Relaxed structures: Cd3Zn2SSe4

Films of Cd3Zn2SSe4 with (11-20) faces were cut to different thicknesses. Each has the bulk's composition, and bare surfaces. Indices refer to the conventional cell of the ordered crystal (R3m). The in-plane lattice was held at the bulk's, and all atoms relaxed.

Cd3Zn2SSe4 (R3m), relaxed in HSE06:
{"group": "R3m", "cell": {"a": 4.174, "c": 51.495}, "sites": [["Cd", "3a", 0, 0, 0.4026], ["Cd", "3a", 0, 0, 0.8017], ["Cd", "3a", 0, 0, 0.9981], ["S", "3a", 0, 0, 0.4519], ["Se", "3a", 0, 0, 0.0494], ["Se", "3a", 0, 0, 0.2494], ["Se", "3a", 0, 0, 0.645], ["Se", "3a", 0, 0, 0.8534], ["Zn", "3a", 0, 0, 0.2014], ["Zn", "3a", 0, 0, 0.5972]]}

Cd3Zn2SSe4 (R3m), relaxed in r2SCAN+D4:
{"group": "R3m", "cell": {"a": 4.139, "c": 51.244}, "sites": [["Cd", "3a", 0, 0, 0.4028], ["Cd", "3a", 0, 0, 0.8021], ["Cd", "3a", 0, 0, 0.998], ["S", "3a", 0, 0, 0.452], ["Se", "3a", 0, 0, 0.0492], ["Se", "3a", 0, 0, 0.2493], ["Se", "3a", 0, 0, 0.6445], ["Se", "3a", 0, 0, 0.8537], ["Zn", "3a", 0, 0, 0.2015], ["Zn", "3a", 0, 0, 0.5969]]}

The (11-20) surface of Cd3Zn2SSe4 (R3m), 4.1 Å film, relaxed in HSE06:
20
Lattice="17.3421 -0.0023 0 -1.0035 7.1589 0 0 0 15.0631" pbc="T T F"
Se 16.033 1.068 6.19
Se 1.836 4.126 6.163
Se 9.186 2.757 6.427
Se 12.158 5.448 6.442
S 4.938 7.072 6.379
Cd -0.45 3.337 7.12
Zn 13.917 0.467 7.16
Cd 6.824 2.06 7.244
Cd 2.697 6.356 7.179
Zn 9.969 4.882 7.259
Zn 10.47 1.302 7.804
Cd 6.323 5.639 7.819
Cd 3.198 2.776 7.884
Zn 13.415 4.047 7.903
Cd -0.952 6.916 7.943
Se 12.66 1.869 8.621
Se 8.684 6.336 8.636
S 5.44 3.493 8.685
Se 2.338 0.546 8.9
Se 15.532 4.648 8.873

The (11-20) surface of Cd3Zn2SSe4 (R3m), 4.1 Å film, relaxed in PBEsol:
20
Lattice="17.1624 0.0004 0 -0.992 7.0775 0 0 0 15.0631" pbc="T T F"
Se 15.858 1.064 6.176
Se 1.811 4.086 6.153
Se 9.097 2.723 6.421
Se 12.035 5.386 6.433
S 4.887 6.99 6.36
Cd -0.447 3.301 7.144
Zn 13.775 0.463 7.172
Cd 2.67 6.288 7.2
Cd 6.755 2.035 7.26
Zn 9.871 4.824 7.269
Zn 10.367 1.285 7.795
Cd 6.259 5.573 7.803
Cd 3.166 2.749 7.863
Zn 13.279 4.002 7.891
Cd -0.943 6.839 7.919
Se 12.531 1.848 8.63
Se 8.601 6.262 8.642
S 5.383 3.452 8.703
Se 2.307 0.547 8.911
Se 15.362 4.602 8.887

The (11-20) surface of Cd3Zn2SSe4 (R3m), 4.1 Å film, relaxed in r2SCAN:
20
Lattice="17.3154 0.005 0 -0.9989 7.1263 0 0 0 15.0631" pbc="T T F"
Se 15.996 1.062 6.176
Se 1.821 4.113 6.152
Se 9.181 2.757 6.441
S 4.925 7.054 6.364
Se 12.147 5.423 6.454
Cd -0.452 3.311 7.134
Zn 13.902 0.463 7.163
Cd 2.694 6.329 7.196
Cd 6.821 2.058 7.265
Zn 9.969 4.866 7.269
Zn 10.469 1.303 7.794
Cd 6.321 5.622 7.798
Cd 3.194 2.766 7.868
Zn 13.402 4.026 7.901
Cd -0.951 6.874 7.929
Se 12.646 1.86 8.609
Se 8.682 6.32 8.622
S 5.424 3.491 8.699
Se 2.321 0.55 8.912
Se 15.496 4.625 8.887

The (11-20) surface of Cd3Zn2SSe4 (R3m), 6.2 Å film, relaxed in HSE06:
30
Lattice="17.3421 -0.0023 0 -1.0035 7.1589 0 0 0 17.1262" pbc="T T F"
Se 16.087 0.97 6.225
Se 2.041 3.912 6.199
Se 9.329 2.617 6.448
S 5.131 6.897 6.386
Se 12.217 5.386 6.456
Cd -0.424 3.362 6.743
Cd 2.764 6.319 6.77
Zn 13.854 0.498 6.946
Cd 6.844 2.051 6.871
Zn 9.942 4.873 6.996
Cd 17.043 0.12 8.563
Se 2.369 0.464 8.563
Zn 10.172 1.62 8.563
Se 12.665 1.892 8.563
Cd 2.947 3.066 8.563
S 5.519 3.382 8.563
Zn 13.089 4.403 8.563
Se 15.564 4.668 8.563
Cd 6.029 5.897 8.563
Se 8.699 6.277 8.563
Zn 9.942 4.873 10.13
Zn 13.854 0.498 10.18
Cd 6.844 2.051 10.255
Cd -0.424 3.362 10.383
Cd 2.764 6.319 10.356
Se 9.329 2.617 10.679
Se 12.217 5.386 10.671
S 5.131 6.897 10.74
Se 16.087 0.97 10.901
Se 2.041 3.912 10.927

The (11-20) surface of Cd3Zn2SSe4 (R3m), 6.2 Å film, relaxed in PBEsol:
30
Lattice="17.1624 0.0004 0 -0.992 7.0775 0 0 0 17.1262" pbc="T T F"
Se 15.916 0.951 6.224
Se 2.029 3.859 6.199
S 5.088 6.809 6.381
Se 9.249 2.585 6.456
Se 12.096 5.322 6.464
Cd -0.406 3.311 6.797
Cd 2.745 6.239 6.828
Cd 6.787 2.017 6.925
Zn 13.719 0.487 6.997
Zn 9.85 4.813 7.051
Cd 16.835 0.145 8.563
Se 2.319 0.477 8.563
Zn 10.059 1.616 8.563
Se 12.523 1.886 8.563
Cd 2.899 3.059 8.563
S 5.448 3.359 8.563
Zn 12.934 4.364 8.563
Se 15.382 4.628 8.563
Cd 5.953 5.85 8.563
Se 8.599 6.225 8.563
Zn 13.719 0.487 10.129
Zn 9.85 4.813 10.075
Cd 6.787 2.017 10.201
Cd -0.406 3.311 10.329
Cd 2.745 6.239 10.298
Se 9.249 2.585 10.67
Se 12.096 5.322 10.662
S 5.088 6.809 10.745
Se 15.916 0.951 10.903
Se 2.029 3.859 10.927

The (11-20) surface of Cd3Zn2SSe4 (R3m), 6.2 Å film, relaxed in r2SCAN:
30
Lattice="17.3154 0.005 0 -0.9989 7.1263 0 0 0 17.1262" pbc="T T F"
Se 16.044 0.966 6.218
Se 2.038 3.889 6.19
S 5.133 6.866 6.375
Se 9.333 2.614 6.459
Se 12.199 5.367 6.467
Cd -0.419 3.34 6.761
Cd 2.77 6.288 6.791
Cd 6.85 2.045 6.894
Zn 13.837 0.493 6.974
Zn 9.943 4.852 7.03
Cd 16.992 0.14 8.563
Se 2.345 0.465 8.563
Zn 10.165 1.621 8.563
Se 12.645 1.891 8.563
Cd 2.927 3.066 8.563
S 5.499 3.378 8.563
Zn 13.063 4.387 8.563
Se 15.522 4.654 8.563
Cd 6.02 5.887 8.563
Se 8.692 6.262 8.563
Zn 9.943 4.852 10.096
Zn 13.837 0.493 10.153
Cd 6.85 2.045 10.232
Cd 2.77 6.288 10.335
Cd -0.419 3.34 10.365
Se 9.333 2.614 10.667
Se 12.199 5.367 10.66
S 5.133 6.866 10.751
Se 16.044 0.966 10.909
Se 2.038 3.889 10.937

The (11-20) surface of Cd3Zn2SSe4 (R3m), 8.3 Å film, relaxed in HSE06:
40
Lattice="17.3421 -0.0023 0 -1.0035 7.1589 0 0 0 19.1894" pbc="T T F"
Se 16.046 0.994 6.123
Se 2.017 3.932 6.08
S 5.146 6.902 6.338
Se 9.339 2.615 6.451
Se 12.208 5.388 6.467
Cd -0.398 3.327 6.805
Cd 2.808 6.273 6.835
Zn 13.885 0.474 7.038
Cd 6.893 2.004 7.016
Zn 9.975 4.833 7.137
Cd 17.148 0.042 8.303
Cd 3.021 2.993 8.319
Cd 6.089 5.834 8.403
Zn 10.233 1.545 8.456
Zn 13.147 4.332 8.457
Se 2.428 0.428 8.599
Se 12.698 1.852 8.636
S 5.547 3.349 8.634
Se 15.599 4.633 8.606
Se 8.731 6.236 8.66
Se 9.233 2.656 10.529
Se 16.101 1.054 10.583
Se 1.927 4.007 10.591
Se 12.196 5.431 10.553
S 5.045 6.929 10.555
Zn 13.649 0.752 10.733
Zn 9.731 5.125 10.733
Cd 6.591 2.255 10.786
Cd 16.646 3.621 10.887
Cd 2.519 6.573 10.871
Zn 10.477 1.253 12.053
Zn 13.384 4.053 12.152
Cd 6.391 5.583 12.173
Cd 3.31 2.694 12.354
Cd -0.9 6.906 12.385
Se 12.71 1.808 12.723
Se 8.838 6.195 12.738
S 5.648 3.322 12.852
Se 2.518 0.352 13.109
Se 15.544 4.574 13.066

The (11-20) surface of Cd3Zn2SSe4 (R3m), 8.3 Å film, relaxed in PBEsol:
40
Lattice="17.1624 0.0004 0 -0.992 7.0775 0 0 0 19.1894" pbc="T T F"
Se 15.869 0.984 6.126
Se 1.998 3.886 6.085
S 5.102 6.818 6.344
Se 9.255 2.582 6.476
Se 12.089 5.323 6.488
Cd -0.378 3.274 6.873
Cd 2.795 6.188 6.91
Zn 13.753 0.463 7.091
Cd 6.836 1.965 7.092
Zn 9.886 4.769 7.196
Cd 16.954 0.056 8.3
Cd 2.98 2.974 8.318
Cd 6.024 5.778 8.41
Zn 10.124 1.536 8.476
Zn 13 4.289 8.476
Se 2.388 0.432 8.624
Se 15.426 4.589 8.63
Se 12.562 1.839 8.652
S 5.478 3.32 8.659
Se 8.641 6.175 8.677
Se 9.137 2.637 10.512
Se 12.066 5.378 10.537
S 4.983 6.859 10.531
Se 15.922 1.05 10.56
Se 1.892 3.971 10.565
Zn 13.496 0.75 10.714
Zn 9.628 5.075 10.713
Cd 6.52 2.239 10.779
Cd 16.458 3.595 10.89
Cd 2.484 6.512 10.871
Zn 10.382 1.23 11.994
Zn 13.257 4.002 12.099
Cd 6.34 5.504 12.098
Cd 3.291 2.649 12.279
Cd -0.874 6.812 12.317
Se 12.585 1.785 12.701
Se 8.759 6.121 12.713
S 5.598 3.28 12.846
Se 2.494 0.347 13.104
Se 15.373 4.523 13.064

The (11-20) surface of Cd3Zn2SSe4 (R3m), 8.3 Å film, relaxed in r2SCAN:
40
Lattice="17.3154 0.005 0 -0.9989 7.1263 0 0 0 19.1894" pbc="T T F"
Se 15.997 0.995 6.114
Se 2.011 3.913 6.07
S 5.148 6.873 6.324
Se 9.341 2.611 6.473
Se 12.193 5.367 6.488
Cd -0.391 3.302 6.831
Cd 2.819 6.238 6.865
Zn 13.869 0.47 7.063
Cd 6.899 1.991 7.055
Zn 9.979 4.809 7.17
Cd 17.105 0.055 8.293
Cd 3.008 2.991 8.315
Cd 6.089 5.819 8.397
Zn 10.225 1.547 8.47
Zn 13.123 4.317 8.471
Se 2.41 0.429 8.605
Se 12.678 1.849 8.638
S 5.531 3.343 8.65
Se 15.561 4.617 8.616
Se 8.729 6.217 8.663
Se 9.229 2.654 10.526
S 5.032 6.906 10.54
Se 16.06 1.054 10.574
Se 1.911 3.992 10.584
Se 12.178 5.412 10.551
Zn 13.622 0.754 10.718
Zn 9.725 5.11 10.72
Cd 6.588 2.256 10.792
Cd 16.605 3.618 10.896
Cd 2.509 6.554 10.875
Zn 10.478 1.246 12.019
Zn 13.369 4.033 12.127
Cd 6.399 5.554 12.135
Cd 3.319 2.675 12.324
Cd -0.891 6.865 12.358
Se 12.693 1.803 12.702
Se 8.841 6.174 12.716
S 5.647 3.31 12.865
Se 2.51 0.35 13.119
Se 15.498 4.558 13.076

The (11-20) surface of Cd3Zn2SSe4 (R3m), 8.3 Å film, relaxed in r2SCAN+D4:
40
Lattice="17.249 0.0049 0 -0.9951 7.0992 0 0 0 19.1894" pbc="T T F"
Se 15.937 0.992 6.109
Se 2.006 3.896 6.067
S 5.131 6.845 6.321
Se 9.306 2.596 6.472
Se 12.15 5.342 6.487
Cd -0.39 3.292 6.839
Cd 2.807 6.216 6.873
Zn 13.816 0.469 7.066
Cd 6.869 1.985 7.064
Zn 9.941 4.789 7.175
Cd 17.037 0.058 8.289
Cd 2.995 2.982 8.313
Cd 6.065 5.798 8.394
Zn 10.184 1.54 8.47
Zn 13.071 4.3 8.473
Se 2.399 0.428 8.613
Se 12.63 1.841 8.643
Se 15.502 4.601 8.624
S 5.508 3.331 8.659
Se 8.696 6.193 8.669
Se 9.194 2.643 10.521
Se 12.132 5.391 10.546
S 5.01 6.881 10.53
Se 15.999 1.051 10.565
Se 1.902 3.978 10.577
Zn 13.569 0.75 10.716
Zn 9.686 5.089 10.719
Cd 6.563 2.249 10.795
Cd 16.539 3.607 10.901
Cd 2.497 6.532 10.877
Zn 10.438 1.239 12.015
Zn 13.318 4.018 12.123
Cd 6.371 5.535 12.125
Cd 3.304 2.667 12.316
Cd -0.887 6.842 12.35
Se 12.648 1.793 12.702
Se 8.809 6.145 12.718
S 5.628 3.296 12.869
Se 2.504 0.346 13.123
Se 15.44 4.541 13.081
